Relaxed structures: MgTe

The amount of Si in MgTe was varied, by putting it in place of one Mg atom in cells of 48, 32 and 16 atoms. In each cell the atoms and the lattice relaxed.

MgTe (P63/mmc), relaxed in GAM (VASP):
{"group": "P6_3/mmc", "cell": {"a": 4.313, "c": 6.894}, "sites": [["Mg", "2a", 0, 0, 0], ["Te", "2c", "1/3", "2/3", 0.25]]}

Si substituting for Mg in MgTe (P63/mmc), 4.17% Si, relaxed in HSE06 (our DFT code):
{"group": "R-3", "cell": {"a": 14.523, "c": 20.534}, "sites": [["Mg", "3b", 0, 0, 0.5], ["Mg", "6c", 0, 0, 0.1673], ["Mg", "6c", 0, 0, 0.3335], ["Mg", "9d", 0, 0.5, 0.5], ["Mg", "9e", 0, 0.5, 0], ["Mg", "18f", 0.0001, 0.5006, 0.8334], ["Mg", "18f", 0.0011, 0.5006, 0.6668], ["Si", "3a", 0, 0, 0], ["Te", "18f", 0.0001, 0.1649, 0.0827], ["Te", "18f", 0.0002, 0.3339, 0.9163], ["Te", "18f", 0.0004, 0.1673, 0.7497], ["Te", "18f", 0.0004, 0.8333, 0.5834]]}

Si substituting for Mg in MgTe (P63/mmc), 4.17% Si, relaxed in PBEsol (our DFT code):
{"group": "R-3", "cell": {"a": 14.456, "c": 20.461}, "sites": [["Mg", "3b", 0, 0, 0.5], ["Mg", "6c", 0, 0, 0.1676], ["Mg", "6c", 0, 0, 0.3336], ["Mg", "9d", 0, 0.5, 0.5], ["Mg", "9e", 0, 0.5, 0], ["Mg", "18f", 0.0004, 0.5006, 0.8333], ["Mg", "18f", 0.001, 0.5005, 0.6668], ["Si", "3a", 0, 0, 0], ["Te", "18f", 0, 0.8357, 0.9176], ["Te", "18f", 0.0002, 0.334, 0.9162], ["Te", "18f", 0.0004, 0.8332, 0.5834], ["Te", "18f", 0.0005, 0.1674, 0.7497]]}

Si substituting for Mg in MgTe (P63/mmc), 4.17% Si, relaxed in r2SCAN (our DFT code):
{"group": "R-3", "cell": {"a": 14.565, "c": 20.616}, "sites": [["Mg", "3b", 0, 0, 0.5], ["Mg", "6c", 0, 0, 0.1672], ["Mg", "6c", 0, 0, 0.3334], ["Mg", "9d", 0, 0.5, 0.5], ["Mg", "9e", 0, 0.5, 0], ["Mg", "18f", 0.0001, 0.4995, 0.1665], ["Mg", "18f", 0.0009, 0.5005, 0.6667], ["Si", "3a", 0, 0, 0], ["Te", "18f", 0.0001, 0.1655, 0.0829], ["Te", "18f", 0.0002, 0.3339, 0.9163], ["Te", "18f", 0.0003, 0.1672, 0.7498], ["Te", "18f", 0.0004, 0.8334, 0.5834]]}

Si substituting for Mg in MgTe (P63/mmc), 4.17% Si, relaxed in GAM (VASP):
{"group": "R-3", "cell": {"a": 14.914, "c": 20.704}, "sites": [["Mg", "3b", 0, 0, 0.5], ["Mg", "6c", 0, 0, 0.168], ["Mg", "6c", 0, 0, 0.3337], ["Mg", "9d", 0, 0.5, 0.5], ["Mg", "9e", 0, 0.5, 0], ["Mg", "18f", 0.0004, 0.501, 0.8334], ["Mg", "18f", 0.0015, 0.5008, 0.6669], ["Si", "3a", 0, 0, 0], ["Te", "18f", 0.0001, 0.1637, 0.0825], ["Te", "18f", 0.0002, 0.3328, 0.2494], ["Te", "18f", 0.0005, 0.1676, 0.7494], ["Te", "18f", 0.0005, 0.8332, 0.5834]]}

Si substituting for Mg in MgTe (P63/mmc), 4.17% Si, relaxed in HISS (our DFT code):
{"group": "R-3", "cell": {"a": 14.514, "c": 20.55}, "sites": [["Mg", "3b", 0, 0, 0.5], ["Mg", "6c", 0, 0, 0.1672], ["Mg", "6c", 0, 0, 0.3334], ["Mg", "9d", 0, 0.5, 0.5], ["Mg", "9e", 0, 0.5, 0], ["Mg", "18f", 0, 0.5005, 0.8335], ["Mg", "18f", 0.0011, 0.5006, 0.6667], ["Si", "3a", 0, 0, 0], ["Te", "18f", 0.0001, 0.165, 0.0827], ["Te", "18f", 0.0002, 0.3339, 0.9163], ["Te", "18f", 0.0004, 0.1673, 0.7498], ["Te", "18f", 0.0005, 0.8333, 0.5835]]}

Si substituting for Mg in MgTe (P63/mmc), 6.25% Si, relaxed in HSE06 (our DFT code):
{"group": "C2/m", "cell": {"a": 13.697, "b": 16.76, "c": 9.974, "beta": 133.33}, "sites": [["Mg", "2b", 0, 0.5, 0], ["Mg", "4e", 0.25, 0.25, 0], ["Mg", "4g", 0, 0.2495, 0], ["Mg", "4h", 0, 0.1255, 0.5], ["Mg", "4h", 0, 0.3755, 0.5], ["Mg", "4i", 0.2492, 0.5, 0.0003], ["Mg", "8j", 0.2491, 0.1248, 0.4982], ["Si", "2a", 0, 0, 0], ["Te", "4i", 0.0405, 0, 0.3298], ["Te", "4i", 0.0413, 0.5, 0.3329], ["Te", "8j", 0.0417, 0.2506, 0.3341], ["Te", "8j", 0.2061, 0.1238, 0.1645], ["Te", "8j", 0.2085, 0.3747, 0.1677]]}

Si substituting for Mg in MgTe (P63/mmc), 6.25% Si, relaxed in PBEsol (our DFT code):
{"group": "C2/m", "cell": {"a": 13.65, "b": 16.679, "c": 9.933, "beta": 133.37}, "sites": [["Mg", "2b", 0, 0.5, 0], ["Mg", "4e", 0.25, 0.25, 0], ["Mg", "4g", 0, 0.2495, 0], ["Mg", "4h", 0, 0.1252, 0.5], ["Mg", "4h", 0, 0.3756, 0.5], ["Mg", "4i", 0.2489, 0.5, 0.0001], ["Mg", "8j", 0.249, 0.1248, 0.4981], ["Si", "2a", 0, 0, 0], ["Te", "4i", 0.0403, 0, 0.3288], ["Te", "4i", 0.0415, 0.5, 0.3329], ["Te", "8j", 0.0416, 0.2507, 0.3343], ["Te", "8j", 0.2055, 0.1234, 0.164], ["Te", "8j", 0.2085, 0.3747, 0.1678]]}

Si substituting for Mg in MgTe (P63/mmc), 6.25% Si, relaxed in r2SCAN (our DFT code):
{"group": "C2/m", "cell": {"a": 13.752, "b": 16.811, "c": 10.009, "beta": 133.36}, "sites": [["Mg", "2b", 0, 0.5, 0], ["Mg", "4e", 0.25, 0.25, 0], ["Mg", "4g", 0, 0.2496, 0], ["Mg", "4h", 0, 0.1257, 0.5], ["Mg", "4h", 0, 0.3755, 0.5], ["Mg", "4i", 0.2494, 0.5, 0.0003], ["Mg", "8j", 0.2492, 0.1248, 0.4985], ["Si", "2a", 0, 0, 0], ["Te", "4i", 0.0407, 0, 0.3309], ["Te", "4i", 0.0414, 0.5, 0.3329], ["Te", "8j", 0.0417, 0.2506, 0.334], ["Te", "8j", 0.2067, 0.1241, 0.1651], ["Te", "8j", 0.2084, 0.3748, 0.1675]]}

Si substituting for Mg in MgTe (P63/mmc), 6.25% Si, relaxed in GAM (VASP):
{"group": "C2/m", "cell": {"a": 13.81, "b": 17.205, "c": 10.152, "beta": 132.8}, "sites": [["Mg", "2b", 0, 0.5, 0], ["Mg", "4e", 0.25, 0.25, 0], ["Mg", "4g", 0, 0.2493, 0], ["Mg", "4h", 0, 0.1255, 0.5], ["Mg", "4h", 0, 0.3758, 0.5], ["Mg", "4i", 0.2487, 0.5, 0.0004], ["Mg", "8j", 0.2487, 0.1248, 0.4976], ["Si", "2a", 0, 0, 0], ["Te", "4i", 0.0394, 0, 0.328], ["Te", "4i", 0.0418, 0.5, 0.3333], ["Te", "8j", 0.0415, 0.2507, 0.3341], ["Te", "8j", 0.2055, 0.123, 0.1636], ["Te", "8j", 0.2084, 0.3746, 0.1679]]}

Si substituting for Mg in MgTe (P63/mmc), 6.25% Si, relaxed in HISS (our DFT code):
{"group": "C2/m", "cell": {"a": 13.706, "b": 16.75, "c": 9.977, "beta": 133.36}, "sites": [["Mg", "2b", 0, 0.5, 0], ["Mg", "4e", 0.25, 0.25, 0], ["Mg", "4g", 0, 0.2495, 0], ["Mg", "4h", 0, 0.1255, 0.5], ["Mg", "4h", 0, 0.3755, 0.5], ["Mg", "4i", 0.2494, 0.5, 0.0004], ["Mg", "8j", 0.2492, 0.1247, 0.4983], ["Si", "2a", 0, 0, 0], ["Te", "4i", 0.0408, 0, 0.3303], ["Te", "4i", 0.0412, 0.5, 0.3328], ["Te", "8j", 0.0417, 0.2506, 0.334], ["Te", "8j", 0.2062, 0.1238, 0.1646], ["Te", "8j", 0.2085, 0.3748, 0.1676]]}

Si substituting for Mg in MgTe (P63/mmc), 12.5% Si, relaxed in HSE06 (our DFT code):
{"group": "C2/m", "cell": {"a": 13.715, "b": 8.367, "c": 9.973, "beta": 133.42}, "sites": [["Mg", "2b", 0, 0.5, 0], ["Mg", "4f", 0.25, 0.25, 0.5], ["Mg", "4h", 0, 0.2515, 0.5], ["Mg", "4i", 0.2491, 0.5, 0.9989], ["Si", "2a", 0, 0, 0], ["Te", "4i", 0.0409, 0.5, 0.3332], ["Te", "4i", 0.041, 0, 0.3309], ["Te", "8j", 0.2064, 0.2485, 0.1656]]}

Si substituting for Mg in MgTe (P63/mmc), 12.5% Si, relaxed in PBEsol (our DFT code):
{"group": "C2/m", "cell": {"a": 13.666, "b": 8.324, "c": 9.929, "beta": 133.47}, "sites": [["Mg", "2b", 0, 0.5, 0], ["Mg", "4f", 0.25, 0.25, 0.5], ["Mg", "4h", 0, 0.2514, 0.5], ["Mg", "4i", 0.2487, 0.5, 0.999], ["Si", "2a", 0, 0, 0], ["Te", "4i", 0.0408, 0, 0.33], ["Te", "4i", 0.041, 0.5, 0.3333], ["Te", "8j", 0.2059, 0.2478, 0.1653]]}

Si substituting for Mg in MgTe (P63/mmc), 12.5% Si, relaxed in r2SCAN (our DFT code):
{"group": "C2/m", "cell": {"a": 13.772, "b": 8.397, "c": 10.012, "beta": 133.45}, "sites": [["Mg", "2b", 0, 0.5, 0], ["Mg", "4f", 0.25, 0.25, 0.5], ["Mg", "4h", 0, 0.252, 0.5], ["Mg", "4i", 0.2493, 0.5, 0.9986], ["Si", "2a", 0, 0, 0], ["Te", "4i", 0.041, 0.5, 0.3332], ["Te", "4i", 0.0412, 0, 0.3318], ["Te", "8j", 0.2069, 0.2492, 0.1661]]}

Si substituting for Mg in MgTe (P63/mmc), 12.5% Si, relaxed in GAM (VASP):
{"group": "C2/m", "cell": {"a": 13.828, "b": 8.584, "c": 10.144, "beta": 132.92}, "sites": [["Mg", "2b", 0, 0.5, 0], ["Mg", "4f", 0.25, 0.25, 0.5], ["Mg", "4h", 0, 0.252, 0.5], ["Mg", "4i", 0.2482, 0.5, 0.9989], ["Si", "2a", 0, 0, 0], ["Te", "4i", 0.0395, 0, 0.3291], ["Te", "4i", 0.0415, 0.5, 0.3335], ["Te", "8j", 0.2058, 0.2469, 0.1651]]}

Si substituting for Mg in MgTe (P63/mmc), 12.5% Si, relaxed in HISS (our DFT code):
{"group": "C2/m", "cell": {"a": 13.722, "b": 8.364, "c": 9.972, "beta": 133.44}, "sites": [["Mg", "2b", 0, 0.5, 0], ["Mg", "4f", 0.25, 0.25, 0.5], ["Mg", "4h", 0, 0.2516, 0.5], ["Mg", "4i", 0.2491, 0.5, 0.9988], ["Si", "2a", 0, 0, 0], ["Te", "4i", 0.0408, 0.5, 0.3333], ["Te", "4i", 0.041, 0, 0.331], ["Te", "8j", 0.2063, 0.2486, 0.1657]]}
